Computed properties of Cr3Si4 (I4/mmm)

The starting structure is a calculated one from the Alexandria database (agm003257895).

Structure relaxed by r2SCAN in our DFT code. Also run on that structure: the hybrid HSE06 (our DFT code). Relaxed separately: PBEsol (our DFT code) and the machine-learned potential PET-OMat-S.

Computing times, on virtual CPUs of a shared AMD EPYC server
Method | k-points | One run
r2SCAN (our DFT code) | 12×12×12 | 52 s on 1 CPU
r2SCAN (VASP) | 12×12×12 | not given
PBEsol (our DFT code) | 12×12×12 | 31 s on 1 CPU
r2SCAN+SOC (VASP) | 12×12×12 | not given
mBEEF (VASP) | 12×12×12 | not given
r2SCAN+rVV10 (our DFT code) | 12×12×12 | 43 s on 1 CPU
HSE06 (our DFT code) | 11×11×11 | 51 s on 12 CPUs
PET-OMat-S | n/a | under 1 s on 1 CPU
One run is the wall time to compute the 7-atom cell from scratch, at fixed geometry with those k-points, plus any analysis of its bands, orbitals and charges, which differs between methods.

The properties listed below are for a state with no moment on Cr. HSE06 tends to make a metal's bands too wide and its moments too large, so a GGA is often nearer to measurement. The density of states is a broadened average over interpolated bands, and can be 20% or more from the value at the Fermi level itself.

The crystal is tetragonal (I4/mmm). Its primitive cell in fractional coordinates:
a, b, c = 3.023, 3.023, 9.128 Å; α, β, γ = 80.47°, 80.47°, 90°
Si 0.1448 0.1448 0.7103
Si 0.8552 0.8552 0.2897
Si 0.4312 0.4312 0.1376
Si 0.5688 0.5688 0.8624
Cr 0 0 0
Cr 0.2906 0.2906 0.4188
Cr 0.7094 0.7094 0.5812

At 0 K, PBEsol finds no imaginary vibration at the zone centre.

Property | r2SCAN | HSE06 | PBEsol | PET-OMat-S
Formation energy (eV/atom) | −0.187 | n/a | −0.409 | −0.322
Volume per atom (Å³) | 11.59 | n/a | 11.56 | 11.89
Bulk modulus (GPa) | n/a | n/a | 218 | 197
Density of states at E_F (states/eV per atom) | 0.36 | 0.23 | 0.38 | n/a
Shear modulus (GPa) | n/a | n/a | 163 | 151
Debye temperature from elasticity (K) | n/a | n/a | 791 | 764
Highest phonon at Γ (cm⁻¹) | n/a | n/a | 475 | 464

It has no band gap in r2SCAN, and the states at the Fermi level are mainly Cr d. It has none in HSE06 either.